Relaxed structures: Nb3Ru5B2

One point defect at a time was put into Nb3Ru5B2: Nb vacancy (8-fold site); Nb-on-Ru antisite (4-fold site); O interstitial. The perfect cell has 40 atoms. Its lattice was held, and the atoms relaxed.

A neutral Nb vacancy (8-fold site) in Nb3Ru5B2 (P4/mbm), 40-atom cell, relaxed in r2SCAN:
{"group": "P4/m", "cell": {"a": 9.408, "c": 5.997}, "sites": [["B", "4j", 0.1171, 0.3746, 0], ["B", "4k", 0.116, 0.365, 0.5], ["Nb", "1b", 0, 0, 0.5], ["Nb", "1c", 0.5, 0.5, 0], ["Nb", "1d", 0.5, 0.5, 0.5], ["Nb", "4j", 0.1743, 0.6794, 0], ["Nb", "4k", 0.1735, 0.6795, 0.5], ["Ru", "4i", 0, 0.5, 0.2512], ["Ru", "8l", 0.0697, 0.2149, 0.2452], ["Ru", "8l", 0.2808, 0.4273, 0.2503]]}

A neutral Nb vacancy (8-fold site) in Nb3Ru5B2 (P4/mbm), 40-atom cell, relaxed in PBEsol:
{"group": "P4/m", "cell": {"a": 9.359, "c": 5.965}, "sites": [["B", "4j", 0.1173, 0.375, 0], ["B", "4k", 0.1159, 0.3646, 0.5], ["Nb", "1b", 0, 0, 0.5], ["Nb", "1c", 0.5, 0.5, 0], ["Nb", "1d", 0.5, 0.5, 0.5], ["Nb", "4j", 0.1749, 0.6783, 0], ["Nb", "4k", 0.1735, 0.6804, 0.5], ["Ru", "4i", 0, 0.5, 0.2519], ["Ru", "8l", 0.0685, 0.2144, 0.2436], ["Ru", "8l", 0.2806, 0.4278, 0.2505]]}

A neutral Nb-on-Ru antisite (4-fold site) in Nb3Ru5B2 (P4/mbm), 40-atom cell, relaxed in r2SCAN:
{"group": "Cmmm", "cell": {"a": 13.304, "b": 13.304, "c": 5.997}, "sites": [["B", "8n", 0, 0.1214, 0.25], ["B", "8o", 0.125, 0.5, 0.2564], ["Nb", "2b", 0, 0.5, 0], ["Nb", "8m", 0.25, 0.25, 0.25], ["Nb", "8n", 0, 0.3252, 0.2513], ["Nb", "8o", 0.1757, 0, 0.249], ["Ru", "2a", 0, 0, 0], ["Ru", "2c", 0, 0.5, 0.5], ["Ru", "2d", 0, 0, 0.5], ["Ru", "8p", 0.1042, 0.1777, 0], ["Ru", "8p", 0.1808, 0.3943, 0], ["Ru", "8q", 0.1046, 0.1769, 0.5], ["Ru", "8q", 0.178, 0.3944, 0.5]]}

A neutral Nb-on-Ru antisite (4-fold site) in Nb3Ru5B2 (P4/mbm), 40-atom cell, relaxed in PBEsol:
{"group": "Cmmm", "cell": {"a": 13.236, "b": 13.236, "c": 5.965}, "sites": [["B", "8n", 0, 0.1214, 0.25], ["B", "8o", 0.1252, 0.5, 0.2562], ["Nb", "2b", 0, 0.5, 0], ["Nb", "8m", 0.25, 0.25, 0.2501], ["Nb", "8n", 0, 0.3248, 0.2514], ["Nb", "8o", 0.1758, 0, 0.249], ["Ru", "2a", 0, 0, 0], ["Ru", "2c", 0, 0.5, 0.5], ["Ru", "2d", 0, 0, 0.5], ["Ru", "8p", 0.1045, 0.1773, 0], ["Ru", "8p", 0.1802, 0.3941, 0], ["Ru", "8q", 0.1048, 0.1767, 0.5], ["Ru", "8q", 0.1777, 0.3941, 0.5]]}

A neutral O interstitial in Nb3Ru5B2 (P4/mbm), 40-atom cell, relaxed in r2SCAN:
41
Lattice="0 0 5.9968 9.4077 0 0 0 9.4077 0" pbc="T T T"
B 5.782 1.169 0
Nb 7.762 3.005 0.002
Nb 4.715 4.797 0.013
Nb 1.563 6.394 -0.001
Nb 6.321 7.751 0.001
Ru 7.283 0.644 1.499
Ru 0.636 2.07 1.499
Ru 5.34 2.638 1.499
Ru 2.676 4.016 1.499
Ru 0.094 4.709 1.499
Ru 6.975 5.029 1.499
O 5.556 6.418 1.499
Ru 3.612 6.84 1.499
Ru 8.682 7.334 1.499
Ru 1.922 8.839 1.499
Ru 4.625 9.398 1.499
Nb 9.339 0.024 3
B 5.782 1.169 2.998
Nb 3.028 1.702 3
Nb 7.762 3.005 2.997
B 1.17 3.566 3.004
Nb 4.715 4.797 2.985
B 8.3 5.838 3.016
Nb 1.563 6.394 2.999
Nb 6.321 7.751 2.998
B 3.454 8.349 3.021
Ru 7.29 0.645 4.498
Ru 0.644 2.06 4.498
Ru 5.345 2.68 4.498
Ru 2.664 4.044 4.498
Ru 9.401 4.693 4.498
Ru 6.768 5.334 4.498
Ru 3.929 6.787 4.498
Ru 8.653 7.365 4.498
Ru 1.97 8.78 4.498
Ru 4.668 9.401 4.498
Nb 9.339 0.024 5.995
Nb 3.028 1.702 5.996
B 1.17 3.566 5.992
B 8.3 5.838 5.98
B 3.454 8.349 5.974

A neutral O interstitial in Nb3Ru5B2 (P4/mbm), 40-atom cell, relaxed in PBEsol:
41
Lattice="0 0 5.9652 9.3591 0 0 0 9.3591 0" pbc="T T T"
B 5.752 1.165 0
Nb 7.722 2.983 0
Nb 4.69 4.778 0.014
Nb 6.286 7.703 0
Ru 7.243 0.636 1.491
Ru 0.633 2.058 1.491
Ru 5.31 2.627 1.491
Ru 2.659 4.003 1.491
Ru 0.087 4.678 1.491
Ru 6.934 5.005 1.491
O 5.533 6.394 1.491
Ru 3.602 6.806 1.491
Ru 8.64 7.297 1.491
Ru 1.915 8.798 1.491
Ru 4.603 9.352 1.491
Nb 9.288 0.021 2.984
B 5.752 1.165 2.983
Nb 3.016 1.695 2.984
Nb 7.722 2.983 2.983
B 1.167 3.544 2.988
Nb 4.69 4.778 2.968
B 8.258 5.805 2.999
Nb 1.553 6.362 2.985
Nb 6.286 7.703 2.982
B 3.433 8.308 3.004
Ru 7.25 0.637 4.474
Ru 0.639 2.047 4.474
Ru 5.314 2.667 4.474
Ru 2.649 4.029 4.474
Ru 9.353 4.663 4.474
Ru 6.737 5.301 4.474
Ru 3.91 6.758 4.474
Ru 8.611 7.325 4.474
Ru 1.959 8.744 4.474
Ru 4.645 9.354 4.474
B 8.258 5.805 5.949
B 3.433 8.308 5.943
Nb 9.288 0.021 5.964
Nb 3.016 1.695 5.964
B 1.167 3.544 5.96
Nb 1.553 6.362 5.962
